Relaxed structures: Ti2PtPd

In Ti2PtPd, one Pd atom in 8 was replaced by Cd or Au. All runs used one cell of 32 atoms, in which the atoms and the lattice relaxed.

Ti2PtPd (Cmmm), relaxed in r2SCAN+SOC:
{"group": "Cmmm", "cell": {"a": 5.635, "b": 7.696, "c": 2.813}, "sites": [["Pd", "2c", 0, 0.5, 0.5], ["Pt", "2d", 0, 0, 0.5], ["Ti", "4e", 0.25, 0.25, 0]]}

Ti2PtPd (Cmmm), relaxed in HSE06:
{"group": "Cmmm", "cell": {"a": 5.618, "b": 7.706, "c": 2.804}, "sites": [["Pd", "2c", 0, 0.5, 0.5], ["Pt", "2d", 0, 0, 0.5], ["Ti", "4e", 0.25, 0.25, 0]]}

Ti2PtPd (Cmmm), relaxed in HSEsol:
{"group": "Cmmm", "cell": {"a": 5.562, "b": 7.661, "c": 2.777}, "sites": [["Pd", "2c", 0, 0.5, 0.5], ["Pt", "2d", 0, 0, 0.5], ["Ti", "4e", 0.25, 0.25, 0]]}

Cd substituting for Pd in Ti2PtPd (Cmmm), 1 in 8, relaxed in r2SCAN:
{"group": "Fmmm", "cell": {"a": 11.283, "b": 11.302, "c": 15.485}, "sites": [["Cd", "4b", 0, 0, 0.5], ["Pd", "4a", 0, 0, 0], ["Pd", "8c", 0, 0.25, 0.25], ["Pd", "8f", 0.25, 0.25, 0.25], ["Pd", "8g", 0.2498, 0, 0.5], ["Pt", "8d", 0.25, 0, 0.25], ["Pt", "8e", 0.25, 0.25, 0], ["Pt", "8h", 0, 0.2494, 0], ["Pt", "8i", 0, 0, 0.2551], ["Ti", "32p", 0.1229, 0.1226, 0.1251], ["Ti", "32p", 0.1288, 0.129, 0.3727]]}

Cd substituting for Pd in Ti2PtPd (Cmmm), 1 in 8, relaxed in PBEsol:
{"group": "Fmmm", "cell": {"a": 11.17, "b": 11.181, "c": 15.466}, "sites": [["Cd", "4b", 0, 0, 0.5], ["Pd", "4a", 0, 0, 0], ["Pd", "8c", 0, 0.25, 0.25], ["Pd", "8f", 0.25, 0.25, 0.25], ["Pd", "8g", 0.2499, 0, 0], ["Pt", "8d", 0.25, 0, 0.25], ["Pt", "8e", 0.25, 0.25, 0], ["Pt", "8h", 0, 0.2493, 0], ["Pt", "8i", 0, 0, 0.2537], ["Ti", "32p", 0.1232, 0.123, 0.125], ["Ti", "32p", 0.1284, 0.1287, 0.3726]]}

Cd substituting for Pd in Ti2PtPd (Cmmm), 1 in 8, relaxed in r2SCAN+SOC:
{"group": "Fmmm", "cell": {"a": 11.269, "b": 11.302, "c": 15.48}, "sites": [["Cd", "4b", 0, 0, 0.5], ["Pd", "4a", 0, 0, 0], ["Pd", "8c", 0, 0.25, 0.25], ["Pd", "8f", 0.25, 0.25, 0.25], ["Pd", "8g", 0.2497, 0, 0.5], ["Pt", "8d", 0.25, 0, 0.25], ["Pt", "8e", 0.25, 0.25, 0], ["Pt", "8h", 0, 0.2494, 0], ["Pt", "8i", 0, 0, 0.2552], ["Ti", "32p", 0.1227, 0.1225, 0.1251], ["Ti", "32p", 0.1289, 0.129, 0.3727]]}

Cd substituting for Pd in Ti2PtPd (Cmmm), 1 in 8, relaxed in HSEsol:
{"group": "Fmmm", "cell": {"a": 11.128, "b": 11.172, "c": 15.393}, "sites": [["Cd", "4b", 0, 0, 0.5], ["Pd", "4a", 0, 0, 0], ["Pd", "8d", 0.25, 0, 0.25], ["Pd", "8f", 0.25, 0.25, 0.25], ["Pd", "8h", 0, 0.2492, 0.5], ["Pt", "8c", 0, 0.25, 0.25], ["Pt", "8e", 0.25, 0.25, 0], ["Pt", "8g", 0.2496, 0, 0], ["Pt", "8i", 0, 0, 0.2585], ["Ti", "32p", 0.1213, 0.1222, 0.1253], ["Ti", "32p", 0.1302, 0.1295, 0.3729]]}

Au substituting for Pd in Ti2PtPd (Cmmm), 1 in 8, relaxed in r2SCAN:
{"group": "Fmmm", "cell": {"a": 11.262, "b": 11.27, "c": 15.471}, "sites": [["Au", "4b", 0, 0, 0.5], ["Pd", "4a", 0, 0, 0], ["Pd", "8d", 0.25, 0, 0.25], ["Pd", "8f", 0.25, 0.25, 0.25], ["Pd", "8h", 0, 0.2493, 0], ["Pt", "8c", 0, 0.25, 0.25], ["Pt", "8e", 0.25, 0.25, 0], ["Pt", "8g", 0.2491, 0, 0], ["Pt", "8i", 0, 0, 0.2494], ["Ti", "32p", 0.1248, 0.125, 0.1248], ["Ti", "32p", 0.1258, 0.1257, 0.3735]]}

Au substituting for Pd in Ti2PtPd (Cmmm), 1 in 8, relaxed in PBEsol:
{"group": "Fmmm", "cell": {"a": 11.153, "b": 11.156, "c": 15.443}, "sites": [["Au", "4b", 0, 0, 0.5], ["Pd", "4a", 0, 0, 0], ["Pd", "8d", 0.25, 0, 0.25], ["Pd", "8f", 0.25, 0.25, 0.25], ["Pd", "8h", 0, 0.2494, 0], ["Pt", "8c", 0, 0.25, 0.25], ["Pt", "8e", 0.25, 0.25, 0], ["Pt", "8g", 0.2492, 0, 0], ["Pt", "8i", 0, 0, 0.2498], ["Ti", "32p", 0.1247, 0.1249, 0.1249], ["Ti", "32p", 0.1259, 0.1258, 0.3736]]}

Au substituting for Pd in Ti2PtPd (Cmmm), 1 in 8, relaxed in r2SCAN+SOC:
{"group": "Fmmm", "cell": {"a": 11.258, "b": 11.259, "c": 15.463}, "sites": [["Au", "4b", 0, 0, 0.5], ["Pd", "4a", 0, 0, 0], ["Pd", "8c", 0, 0.25, 0.25], ["Pd", "8f", 0.25, 0.25, 0.25], ["Pd", "8g", 0.2494, 0, 0], ["Pt", "8d", 0.25, 0, 0.25], ["Pt", "8e", 0.25, 0.25, 0], ["Pt", "8h", 0, 0.2491, 0], ["Pt", "8i", 0, 0, 0.249], ["Ti", "32p", 0.1251, 0.1249, 0.1248], ["Ti", "32p", 0.1254, 0.1256, 0.3736]]}

Au substituting for Pd in Ti2PtPd (Cmmm), 1 in 8, relaxed in HSE06:
{"group": "Fmmm", "cell": {"a": 11.204, "b": 11.244, "c": 15.485}, "sites": [["Au", "4b", 0, 0, 0.5], ["Pd", "4a", 0, 0, 0], ["Pd", "8d", 0.25, 0, 0.25], ["Pd", "8f", 0.25, 0.25, 0.25], ["Pd", "8h", 0, 0.2493, 0], ["Pt", "8c", 0, 0.25, 0.25], ["Pt", "8e", 0.25, 0.25, 0], ["Pt", "8g", 0.2491, 0, 0], ["Pt", "8i", 0, 0, 0.2486], ["Ti", "32p", 0.1248, 0.1252, 0.1247], ["Ti", "32p", 0.1256, 0.1253, 0.3734]]}

Au substituting for Pd in Ti2PtPd (Cmmm), 1 in 8, relaxed in HSEsol:
{"group": "Fmmm", "cell": {"a": 11.099, "b": 11.129, "c": 15.396}, "sites": [["Au", "4b", 0, 0, 0.5], ["Pd", "4a", 0, 0, 0], ["Pd", "8d", 0.25, 0, 0.25], ["Pd", "8f", 0.25, 0.25, 0.25], ["Pd", "8h", 0, 0.2494, 0], ["Pt", "8c", 0, 0.25, 0.25], ["Pt", "8e", 0.25, 0.25, 0], ["Pt", "8g", 0.2492, 0, 0], ["Pt", "8i", 0, 0, 0.249], ["Ti", "32p", 0.1248, 0.1251, 0.1248], ["Ti", "32p", 0.1257, 0.1255, 0.3734]]}
